Relaxed structures: B2PAs

In B2PAs, every P atom was replaced by N or Sb. Each began in the structure of B2PAs, and the atoms and the lattice relaxed within its symmetry.

B2PAs (Pm), relaxed in r2SCAN (VASP):
{"group": "Pm", "cell": {"a": 5.708, "b": 3.295, "c": 8.071, "beta": 90.01}, "sites": [["As", "1a", 0.3318, 0, 0.5846], ["As", "1a", 0.6661, 0, 0.9199], ["As", "1b", 0.835, 0.5, 0.581], ["B", "1a", 0.0099, 0, 0.0025], ["B", "1a", 0.3319, 0, 0.3269], ["B", "1a", 0.6666, 0, 0.6664], ["B", "1b", 0.1669, 0.5, 0.6767], ["B", "1b", 0.4899, 0.5, 0.0057], ["B", "1b", 0.8346, 0.5, 0.3222], ["P", "1a", 0.002, 0, 0.2453], ["P", "1b", 0.1675, 0.5, 0.9204], ["P", "1b", 0.4978, 0.5, 0.2483]]}

B2PAs (Pm), relaxed in PBEsol (Quantum ESPRESSO):
{"group": "Pm", "cell": {"a": 5.697, "b": 3.289, "c": 8.056, "beta": 90.01}, "sites": [["As", "1a", 0.3316, 0, 0.5844], ["As", "1a", 0.6662, 0, 0.9202], ["As", "1b", 0.8352, 0.5, 0.5805], ["B", "1a", 0.0104, 0, 0.0025], ["B", "1a", 0.3318, 0, 0.3267], ["B", "1a", 0.6667, 0, 0.6663], ["B", "1b", 0.1669, 0.5, 0.6772], ["B", "1b", 0.4895, 0.5, 0.0061], ["B", "1b", 0.8346, 0.5, 0.3217], ["P", "1a", 0.002, 0, 0.2452], ["P", "1b", 0.1674, 0.5, 0.9207], ["P", "1b", 0.4978, 0.5, 0.2485]]}

B2PAs (Pm), relaxed in LDA (VASP):
{"group": "Pm", "cell": {"a": 5.664, "b": 3.27, "c": 8.01, "beta": 90.01}, "sites": [["As", "1a", 0.3317, 0, 0.5844], ["As", "1a", 0.6662, 0, 0.9201], ["As", "1b", 0.8351, 0.5, 0.5806], ["B", "1a", 0.01, 0, 0.0024], ["B", "1a", 0.3319, 0, 0.3269], ["B", "1a", 0.6667, 0, 0.6664], ["B", "1b", 0.1668, 0.5, 0.6769], ["B", "1b", 0.4898, 0.5, 0.0059], ["B", "1b", 0.8346, 0.5, 0.322], ["P", "1a", 0.002, 0, 0.2453], ["P", "1b", 0.1673, 0.5, 0.9205], ["P", "1b", 0.4979, 0.5, 0.2486]]}

B2NAs (Pm), relaxed in r2SCAN (VASP):
{"group": "Pm", "cell": {"a": 5.784, "b": 2.867, "c": 7.435, "beta": 96.96}, "sites": [["As", "1a", 0.3639, 0, 0.4108], ["As", "1a", 0.6429, 0, 0.0707], ["As", "1b", 0.8886, 0.5, 0.4241], ["B", "1a", 0.012, 0, 0.9882], ["B", "1a", 0.3791, 0, 0.6876], ["B", "1a", 0.6798, 0, 0.3375], ["B", "1b", 0.1768, 0.5, 0.2825], ["B", "1b", 0.4077, 0.5, 0.9785], ["B", "1b", 0.9484, 0.5, 0.701], ["N", "1a", 0.9618, 0, 0.784], ["N", "1b", 0.148, 0.5, 0.0654], ["N", "1b", 0.3909, 0.5, 0.7697]]}

B2NAs (Pm), relaxed in LDA (VASP):
{"group": "Pm", "cell": {"a": 5.746, "b": 2.823, "c": 7.396, "beta": 97.17}, "sites": [["As", "1a", 0.3682, 0, 0.4125], ["As", "1a", 0.644, 0, 0.0694], ["As", "1b", 0.8942, 0.5, 0.425], ["B", "1a", 0.0124, 0, 0.9883], ["B", "1a", 0.3802, 0, 0.6896], ["B", "1a", 0.6811, 0, 0.3363], ["B", "1b", 0.1761, 0.5, 0.2796], ["B", "1b", 0.3991, 0.5, 0.9778], ["B", "1b", 0.9503, 0.5, 0.7025], ["N", "1a", 0.9601, 0, 0.7843], ["N", "1b", 0.1473, 0.5, 0.0644], ["N", "1b", 0.387, 0.5, 0.7702]]}

B2SbAs (Pm), relaxed in r2SCAN (VASP):
{"group": "Pm", "cell": {"a": 6.166, "b": 3.557, "c": 8.714, "beta": 90.02}, "sites": [["As", "1a", 0.3351, 0, 0.5808], ["As", "1a", 0.6682, 0, 0.9103], ["As", "1b", 0.8321, 0.5, 0.5874], ["B", "1a", 0.3351, 0, 0.3434], ["B", "1a", 0.6678, 0, 0.6677], ["B", "1a", 0.983, 0, 0.9962], ["B", "1b", 0.1666, 0.5, 0.6527], ["B", "1b", 0.5156, 0.5, 0.9899], ["B", "1b", 0.831, 0.5, 0.3522], ["Sb", "1a", 0.9964, 0, 0.2575], ["Sb", "1b", 0.1656, 0.5, 0.9105], ["Sb", "1b", 0.5034, 0.5, 0.2514]]}

B2SbAs (Pm), relaxed in PBEsol (Quantum ESPRESSO):
{"group": "Pm", "cell": {"a": 6.14, "b": 3.542, "c": 8.679, "beta": 90.02}, "sites": [["As", "1a", 0.3353, 0, 0.5811], ["As", "1a", 0.6679, 0, 0.9104], ["As", "1b", 0.8319, 0.5, 0.5878], ["B", "1a", 0.3352, 0, 0.3429], ["B", "1a", 0.6675, 0, 0.6676], ["B", "1a", 0.9836, 0, 0.9966], ["B", "1b", 0.1667, 0.5, 0.653], ["B", "1b", 0.5151, 0.5, 0.9902], ["B", "1b", 0.8311, 0.5, 0.3517], ["Sb", "1a", 0.9965, 0, 0.2571], ["Sb", "1b", 0.1658, 0.5, 0.9106], ["Sb", "1b", 0.5033, 0.5, 0.2509]]}

B2SbAs (Pm), relaxed in LDA (VASP):
{"group": "Pm", "cell": {"a": 6.109, "b": 3.523, "c": 8.636, "beta": 90.02}, "sites": [["As", "1a", 0.3354, 0, 0.5811], ["As", "1a", 0.6679, 0, 0.9101], ["As", "1b", 0.8319, 0.5, 0.588], ["B", "1a", 0.3353, 0, 0.3436], ["B", "1a", 0.6675, 0, 0.6676], ["B", "1a", 0.9827, 0, 0.9964], ["B", "1b", 0.1668, 0.5, 0.6524], ["B", "1b", 0.5159, 0.5, 0.9896], ["B", "1b", 0.8309, 0.5, 0.3526], ["Sb", "1a", 0.9964, 0, 0.2573], ["Sb", "1b", 0.1658, 0.5, 0.9104], ["Sb", "1b", 0.5034, 0.5, 0.2508]]}
